Computed properties of Cu6AlPb (Pmm2)

Cu6AlPb was derived from Cu6AlSn (Pmm2; itself made from Cu3Sn by substitution) by replacing Sn by Pb.

We optimised the atoms and lattice with plane-wave PBEsol in VASP, keeping the symmetry. For comparison we relaxed it with the machine-learned potential PET-OMAD-S.

Computing times, on virtual CPUs of a shared server
Method | k-points | One run
PBEsol (VASP) | 9×7×8 | not given
r2SCAN+D3(BJ) (GPAW) | 9×7×8 | 3.3 min on 8 CPUs
PET-OMAD-S | n/a | under 1 s on 1 CPU
One run is the wall time to compute the 8-atom cell from scratch, at fixed geometry with those k-points, plus any analysis of its bands, orbitals and charges, which differs between methods.

The density of states is a broadened average over interpolated bands, and can be 20% or more from the value at the Fermi level itself.

Property | Method and value
Formation energy (eV/atom) | PBEsol gives 0.023, PET-OMAD-S gives 0.019
Volume per atom (Å³) | PBEsol gives 13.50, PET-OMAD-S gives 13.40
Bulk modulus (GPa) | PET-OMAD-S gives 111
Density of states at E_F (states/eV per atom) | PBEsol gives 0.30

It has no band gap in PBEsol, and the states at the Fermi level are mainly Cu d and Cu p.

At 0 K, PET-OMAD-S finds a vibration that is very soft or unstable. In PBEsol it is unstable against its elements.

The crystal is orthorhombic (Pmm2). Its primitive cell in JSON:
{"lattice_angstrom": [[0.0, 4.2111, 0.0], [0.0, 0.0, 5.5887], [4.5877, 0.0, 0.0]], "species": ["Al", "Cu", "Cu", "Cu", "Cu", "Cu", "Cu", "Pb"], "fractional": [[0.5, 0.5, 0.3431], [0.5, 0.0, 0.2764], [0.0, 0.7243, 0.1709], [0.5, 0.72, 0.8484], [0.0, 0.2757, 0.1709], [0.5, 0.28, 0.8484], [0.0, 0.5, 0.6703], [0.0, 0.0, 0.6717]]}